Relaxed structures: InAlS2

The amount of Pb in InAlS2 was varied, by putting it in place of one In atom in cells of 64, 32 and 16 atoms. In each cell the atoms and the lattice relaxed.

Pb substituting for In in InAlS2 (Pnma), 6.25% Pb, relaxed in r2SCAN+rVV10:
64
Lattice="-7.8608 7.365 0.0111 7.8608 7.365 -0.0111 0.0183 -7.365 -13.041" pbc="T T T"
S -5.164 -0.922 -12.316
S 2.704 -0.924 -12.321
S -5.164 2.763 -12.316
S 2.704 2.765 -12.321
Al -3.886 -2.756 -11.755
Al 3.975 -2.768 -11.766
Al -3.892 0.921 -11.769
Al 3.972 0.921 -11.766
In -0.393 -4.61 -11.221
In -0.392 -0.921 -11.235
In -0.392 2.763 -11.235
In -0.393 6.451 -11.221
S -2.807 -2.755 -9.887
S -2.813 0.921 -9.902
S 5.061 0.921 -9.906
S -2.807 4.596 -9.887
S 1.126 -2.764 -9.663
S 1.129 0.921 -9.679
S 1.126 4.606 -9.663
S -6.712 0.921 -9.634
In 3.553 -0.92 -8.32
In -4.323 2.758 -8.316
In 3.553 2.761 -8.32
In 3.538 6.449 -8.328
Al 0.048 -2.767 -7.796
Al 0.057 0.921 -7.809
Al 0.048 4.608 -7.796
Al 0.064 8.286 -7.783
S -1.223 -0.914 -7.255
S -1.223 2.755 -7.255
S 6.644 2.756 -7.25
S -1.217 6.451 -7.239
S 1.266 0.921 -5.81
S -6.604 4.603 -5.785
S 1.257 4.603 -5.796
S 1.269 8.286 -5.776
Al -0.007 -0.918 -5.268
Al -0.007 2.759 -5.268
Al -0.015 6.444 -5.242
Al -0.015 10.127 -5.242
In 4.35 4.525 -4.76
In -3.511 4.681 -4.749
In -3.523 8.286 -4.72
Pb -3.411 0.921 -4.571
S 6.68 6.487 -3.46
S -1.181 2.719 -3.448
S -1.12 6.431 -3.385
S -1.12 10.14 -3.385
S 2.854 6.45 -3.154
S 2.854 10.122 -3.154
S 2.792 2.765 -3.145
S -5.068 6.441 -3.134
In 0.428 0.921 -1.806
In 0.372 4.589 -1.798
In 0.373 8.286 -1.781
In 0.372 11.982 -1.798
Al -3.976 6.443 -1.27
Al 3.904 6.443 -1.259
Al -3.976 10.128 -1.27
Al 3.904 10.128 -1.259
S -2.693 4.609 -0.715
S 5.168 4.597 -0.726
S -2.704 8.286 -0.73
S 5.176 8.286 -0.72

Pb substituting for In in InAlS2 (Pnma), 6.25% Pb, relaxed in rVV10:
64
Lattice="-7.9589 7.4629 0.0137 7.9589 7.4629 -0.0137 0.0226 -7.4629 -13.2399" pbc="T T T"
S -5.222 -0.934 -12.507
S 2.745 -0.937 -12.524
S -5.222 2.8 -12.507
S 2.745 2.803 -12.524
Al -3.937 -2.792 -11.928
Al 4.022 -2.805 -11.942
Al -3.942 0.933 -11.942
Al 4.018 0.933 -11.944
In -0.422 -4.67 -11.403
In -0.42 -0.934 -11.415
In -0.42 2.799 -11.415
In -0.422 6.535 -11.403
S -2.815 -2.794 -10.071
S -2.821 0.933 -10.085
S 5.15 0.933 -10.094
S -2.815 4.66 -10.071
S 1.17 -2.802 -9.776
S 1.175 0.933 -9.791
S 1.17 4.668 -9.776
S -6.769 0.933 -9.746
In 3.571 -0.931 -8.438
In -4.396 2.797 -8.426
In 3.571 2.797 -8.438
In 3.563 6.531 -8.44
Al 0.048 -2.805 -7.919
Al 0.053 0.933 -7.935
Al 0.048 4.67 -7.919
Al 0.068 8.396 -7.905
S -1.235 -0.928 -7.37
S -1.235 2.794 -7.37
S 6.737 2.79 -7.355
S -1.222 6.538 -7.342
S 1.27 0.933 -5.904
S -6.692 4.671 -5.875
S 1.267 4.657 -5.889
S 1.29 8.396 -5.87
Al -0.017 -0.928 -5.355
Al -0.017 2.794 -5.355
Al -0.004 6.529 -5.321
Al -0.004 10.263 -5.321
In 4.429 4.584 -4.85
In -3.53 4.745 -4.836
In -3.546 8.396 -4.794
Pb -3.465 0.933 -4.644
S 6.734 6.57 -3.553
S -1.225 2.759 -3.54
S -1.144 6.517 -3.47
S -1.144 10.274 -3.47
S 2.803 2.808 -3.154
S 2.883 6.541 -3.173
S 2.883 10.251 -3.173
S -5.155 6.521 -3.14
In 0.457 0.933 -1.824
In 0.4 4.647 -1.815
In 0.402 8.396 -1.795
In 0.4 12.144 -1.815
Al -4.021 6.529 -1.286
Al 3.969 6.528 -1.279
Al -4.021 10.263 -1.286
Al 3.969 10.264 -1.279
S -2.726 4.673 -0.714
S 5.233 4.656 -0.728
S -2.742 8.396 -0.731
S 5.243 8.396 -0.719

Pb substituting for In in InAlS2 (Pnma), 12.5% Pb, relaxed in r2SCAN+rVV10:
32
Lattice="0 -7.359 0 7.8706 0 -0.031 -0.0505 3.6795 12.9756" pbc="T T T"
S 2.689 -4.599 0.712
S 2.689 -0.92 0.712
Al 3.963 -6.439 1.263
Al 3.966 -2.76 1.266
In 7.459 -4.608 1.766
In 7.459 -0.911 1.766
S 5.062 -6.439 3.116
S 5.066 -2.76 3.119
S 1.124 -2.76 3.35
S 1.15 0.92 3.363
In 3.55 -4.605 4.721
In 3.55 -0.915 4.721
Al 0.025 -2.76 5.202
Al 0.044 0.92 5.209
S 6.629 -4.608 5.724
S 6.629 -0.912 5.724
S 1.226 -2.76 7.211
S 1.244 0.92 7.218
Al 7.83 -4.603 7.718
Al 7.83 -0.916 7.718
In 4.265 -2.76 8.148
Pb 4.39 0.92 8.38
S 6.629 -4.626 9.518
S 6.629 -0.893 9.518
S 2.751 -0.922 9.829
S 2.751 2.761 9.829
In 0.299 -2.76 11.209
In 0.308 0.92 11.221
Al 3.841 -0.923 11.7
Al 3.841 2.763 11.7
S 5.117 -2.76 12.231
S 5.116 0.92 12.229

Pb substituting for In in InAlS2 (Pnma), 12.5% Pb, relaxed in rVV10:
32
Lattice="0 -7.4761 0 7.9622 0 -0.0348 -0.0566 3.7381 13.1769" pbc="T T T"
S 2.721 -4.673 0.713
S 2.721 -0.934 0.713
Al 3.995 -6.542 1.287
Al 4.001 -2.804 1.289
In 7.516 -4.681 1.782
In 7.516 -0.926 1.782
S 5.133 -6.542 3.132
S 5.149 -2.804 3.127
S 1.16 -2.804 3.429
S 1.182 0.935 3.448
In 3.559 -4.678 4.801
In 3.559 -0.929 4.801
Al 0.022 -2.804 5.274
Al 0.034 0.935 5.286
S 6.708 -4.679 5.804
S 6.708 -0.928 5.804
S 1.227 -2.804 7.318
S 1.246 0.935 7.327
Al 7.914 -4.676 7.822
Al 7.914 -0.931 7.822
In 4.346 -2.804 8.271
Pb 4.448 0.935 8.54
S 6.691 -4.695 9.629
S 6.691 -0.912 9.629
S 2.772 -0.94 10.014
S 2.772 2.809 10.014
In 0.329 -2.804 11.388
In 0.344 0.935 11.391
Al 3.89 -0.939 11.887
Al 3.89 2.808 11.887
S 5.169 -2.804 12.434
S 5.166 0.935 12.427

Pb substituting for In in InAlS2 (Pnma), 25% Pb, relaxed in r2SCAN+rVV10:
16
Lattice="0 -3.6545 0 -7.8473 0 0.0876 0.1482 0 -12.9641" pbc="T T T"
S -5.031 -0.914 -12.156
Al -3.733 -2.741 -11.635
In -0.261 -0.914 -11.17
S -2.638 -2.741 -9.777
S -6.554 -2.741 -9.509
In -4.158 -0.914 -8.161
Al -7.691 -2.741 -7.684
S -1.113 -0.914 -7.185
S -6.476 -2.741 -5.679
Al -7.75 -0.914 -5.1
Pb -3.507 -2.741 -4.788
S -1.186 -0.914 -3.449
S -5.152 -0.914 -3.04
In -7.46 -2.741 -1.688
Al -4.015 -0.914 -1.203
S -2.715 -2.741 -0.699

Pb substituting for In in InAlS2 (Pnma), 25% Pb, relaxed in rVV10:
16
Lattice="0 -3.7068 0 -7.964 0 0.0787 0.1332 0 -13.1665" pbc="T T T"
S -5.112 -0.927 -12.371
Al -3.813 -2.78 -11.816
In -0.305 -0.927 -11.348
S -2.666 -2.78 -9.977
S -6.634 -2.78 -9.64
In -4.254 -0.927 -8.276
Al -7.802 -2.78 -7.819
S -1.128 -0.927 -7.327
S -6.612 -2.78 -5.761
Al 0.05 -0.927 -5.291
Pb -3.547 -2.78 -4.834
S -1.253 -0.927 -3.545
S -5.21 -0.927 -3.069
In -7.565 -2.78 -1.705
Al -4.047 -0.927 -1.226
S -2.747 -2.78 -0.699
